Computed properties of MoRu12 (Im-3)

This crystal was derived from MoAl12 (Im-3) by replacing Al by Ru.

We optimised the atoms and lattice with plane-wave r2SCAN in VASP, keeping the symmetry. For comparison we relaxed it with the machine-learned potential PET-OMat-S.

Computing times, on virtual CPUs of a shared Intel Xeon server
Method | k-points | One run
r2SCAN (VASP) | 6×6×6 | not given
r2SCAN (GPAW) | 6×6×6 | 13 min on 8 CPUs
PET-OMat-S | n/a | 1.1 s on 1 CPU
One run is the wall time to compute the 13-atom cell from scratch, at fixed geometry with those k-points, plus any analysis of its bands, orbitals and charges, which differs between methods.

The density of states is a broadened average over interpolated bands, and can be 20% or more from the value at the Fermi level itself.

Method | Formation energy (eV/atom) | Volume per atom (Å³) | Bulk modulus (GPa) | Density of states within 0.4 eV of E_F (states/eV per atom)
r2SCAN | 0.265 | 14.22 | n/a | 1.08
PET-OMat-S | 0.246 | 14.45 | 269 | n/a

It has no band gap in r2SCAN, and the states at the Fermi level are mainly Ru d.

At 0 K, PET-OMat-S finds no imaginary vibration at the zone centre. In r2SCAN it is unstable against its elements.

The crystal is cubic (Im-3). Its primitive cell in fractional coordinates:
a, b, c = 6.215, 6.215, 6.215 Å; α, β, γ = 109.47°, 109.47°, 109.47°
Ru 0.1866 0.6802 0.8668
Ru 0.8134 0.3198 0.1332
Ru 0.8134 0.6802 0.4936
Ru 0.1866 0.3198 0.5064
Ru 0.3198 0.1332 0.8134
Ru 0.6802 0.8668 0.1866
Ru 0.3198 0.5064 0.1866
Ru 0.6802 0.4936 0.8134
Ru 0.5064 0.1866 0.3198
Ru 0.4936 0.8134 0.6802
Ru 0.1332 0.8134 0.3198
Ru 0.8668 0.1866 0.6802
Mo 0 0 0